Relaxed structures: Al

Films of Al with (111) faces were cut to different thicknesses. Each has the bulk's composition, and bare surfaces. The in-plane lattice was held at the bulk's, and all atoms relaxed.

The (111) surface of Al (Fm-3m), 6.9 Å film, relaxed in r2SCAN (GPAW):
3
Lattice="2.8247 0 0 -1.4124 2.4463 0 0 0 17.6057" pbc="T T F"
Al 0 1.631 6.515
Al 1.412 0.815 8.803
Al 0 0 11.091

The (111) surface of Al (Fm-3m), 9.2 Å film, relaxed in r2SCAN (GPAW):
4
Lattice="2.8247 0 0 -1.4124 2.4463 0 0 0 19.9085" pbc="T T F"
Al 0 1.631 6.464
Al 1.412 0.815 8.797
Al 0 0 11.111
Al 0 1.631 13.445

The (111) surface of Al (Fm-3m), 11.5 Å film, relaxed in r2SCAN (GPAW):
5
Lattice="2.8247 0 0 -1.4124 2.4463 0 0 0 22.2113" pbc="T T F"
Al 0 1.631 6.435
Al 1.412 0.815 8.782
Al 0 0 11.106
Al 0 1.631 13.43
Al 1.412 0.815 15.776

The (111) surface of Al (Fm-3m), 13.8 Å film, relaxed in r2SCAN (GPAW):
6
Lattice="2.8247 0 0 -1.4124 2.4463 0 0 0 24.5142" pbc="T T F"
Al 0 1.631 6.458
Al 1.412 0.815 8.786
Al 0 0 11.092
Al 0 1.631 13.422
Al 1.412 0.815 15.728
Al 0 0 18.056
